Crystal record: Mg3FeB8 (Cmmm)

The starting structure is that of MgB2 (P6/mmm), with 1/4 of the Mg replaced by Fe in one ordered arrangement.

Method
VASP relaxed the cell in PBE, with PBE PAW potentials (B, Mg, Fe), a 520 eV cutoff, Gaussian smearing of 0.1 eV. A copy was also relaxed with the machine-learned potential PET-OMat-S and r2SCAN (VASP).

Computing times, on virtual CPUs of a shared server
Method | k-points | Work | Runs | Total CPU time
PBE (VASP) | 6×6×11 | 5 cells of 12 atoms, relaxed | 20 | 94 min
r2SCAN (VASP) | 6×6×11 | 5 cells of 12 atoms, relaxed | 21 | 5.3 h
PET-OMat-S | n/a | 5 cells of 12 atoms, relaxed, some with phonons and elastic constants | 62 | 0.5 min
This crystal was computed as one of a series. A total includes any relaxation, mostly from another method's geometry, and further runs for band edges, spin states, other properties or references, whose cells and meshes can differ.

Bulk Mg3FeB8 was computed with parallel spins. At its relaxed geometry under PBE, one antiparallel start ends about 60 meV per magnetic atom higher, and no other order was tried. The k-mesh alone can make changes of about 3% in the density of states, so its trend here is hardly resolved.

Properties
Formation energy (eV/atom): PBE gives −0.112, PET-OMat-S gives −0.110
Spin moment per atom (μB): PBE gives 0.11, r2SCAN gives 0.25
Volume per atom (Å³): PBE gives 8.94, PET-OMat-S gives 8.92
Bulk modulus (GPa): PET-OMat-S gives 162

It has no band gap in PBE, and the states at the Fermi level are mainly Fe d and B p.

Stability
At 0 K, PET-OMat-S finds no imaginary vibration in a supercell of 24 atoms.

Structure
The crystal is orthorhombic (Cmmm). Its primitive cell in fractional coordinates:
a, b, c = 6.241, 6.241, 3.029 Å; α, β, γ = 90°, 90°, 114.55°
B 0.1832 0.3457 0.5
B 0.0935 0.4226 0
B 0.9065 0.5774 0
B 0.8168 0.6543 0.5
B 0.6543 0.8168 0.5
B 0.5774 0.9065 0
B 0.4226 0.0935 0
B 0.3457 0.1832 0.5
Mg 0 0 0
Mg 0.7536 0.2464 0.5
Mg 0.2464 0.7536 0.5
Fe 0.5 0.5 0